Relaxed structures: TiYSc2O6

Hydrostatic pressure was applied to TiYSc2O6. The atoms and the lattice relaxed at each pressure.

TiYSc2O6 (R32), spin-polarized, unstable to distortion according to a learned potential, relaxed in PBE (VASP):
{"group": "R32", "cell": {"a": 5.576, "c": 13.912}, "sites": [["O", "9d", 0, 0.3824, 0], ["O", "9e", 0, 0.6521, 0.5], ["Sc", "6c", 0, 0, 0.2544], ["Ti", "3b", 0, 0, 0.5], ["Y", "3a", 0, 0, 0]]}

TiYSc2O6 (R32), at 5 GPa, spin-polarized, relaxed in PBE (VASP):
{"group": "R32", "cell": {"a": 5.51, "c": 13.665}, "sites": [["O", "9d", 0, 0.3877, 0], ["O", "9e", 0, 0.6469, 0.5], ["Sc", "6c", 0, 0, 0.251], ["Ti", "3b", 0, 0, 0.5], ["Y", "3a", 0, 0, 0]]}

TiYSc2O6 (R32), at 10 GPa, spin-polarized, relaxed in PBE (VASP):
{"group": "R32", "cell": {"a": 5.477, "c": 13.425}, "sites": [["O", "9d", 0, 0.3882, 0], ["O", "9e", 0, 0.646, 0.5], ["Sc", "6c", 0, 0, 0.2507], ["Ti", "3b", 0, 0, 0.5], ["Y", "3a", 0, 0, 0]]}

TiYSc2O6 (R32), at 15 GPa, spin-polarized, relaxed in PBE (VASP):
{"group": "R32", "cell": {"a": 5.449, "c": 13.213}, "sites": [["O", "9d", 0, 0.3885, 0], ["O", "9e", 0, 0.6454, 0.5], ["Sc", "6c", 0, 0, 0.2505], ["Ti", "3b", 0, 0, 0.5], ["Y", "3a", 0, 0, 0]]}
